AgAuPdSn (Pm)

This crystal was modelled from AgCuPdSn (Pm; itself made from Ag3Sn by substitution) by replacing Cu by Au.

Method
We optimised the atoms and lattice with plane-wave PBEsol in VASP, keeping the symmetry. For comparison we relaxed it with the machine-learned potential PET-OMat-S.

Computing times, on virtual CPUs of a shared Intel Xeon server
Method | k-points | One run
PBEsol (VASP) | 8×9×7 | 2 min on 6 CPUs
r2SCAN+rVV10 (VASP) | 8×9×7 | 8.8 min on 4 CPUs
PET-OMat-S | n/a | under 1 s on 1 CPU
One run is the wall time to compute the 8-atom cell from scratch, at fixed geometry with those k-points, plus any analysis of its bands, orbitals and charges, which differs between methods.

The density of states is a broadened average over interpolated bands, and can be 20% or more from the value at the Fermi level itself.

Structure
Monoclinic, Pm (No. 6), with a = 5.203 Å, b = 4.623 Å, c = 5.767 Å, β = 90.3°
Au 1a (0.675, 0, 0.478), 1a (0.145, 0, 0.765)
Pd 1b (0.348, 1/2, 0.010), 1b (0.825, 1/2, 0.746)
Ag 1a (0.168, 0, 0.259), 1b (0.854, 1/2, 0.237)
Sn 1a (0.648, 0, 0.980), 1b (0.337, 1/2, 0.525)

Properties
Formation energy (eV/atom): PBEsol gives −0.237, PET-OMat-S gives −0.225
Volume per atom (Å³): PBEsol gives 17.34, PET-OMat-S gives 18.38
Bulk modulus (GPa): PET-OMat-S gives 97
Density of states at E_F (states/eV per atom): PBEsol gives 0.39

It has no band gap in PBEsol.

Stability
At 0 K, PET-OMat-S finds no imaginary vibration in a supercell of 64 atoms.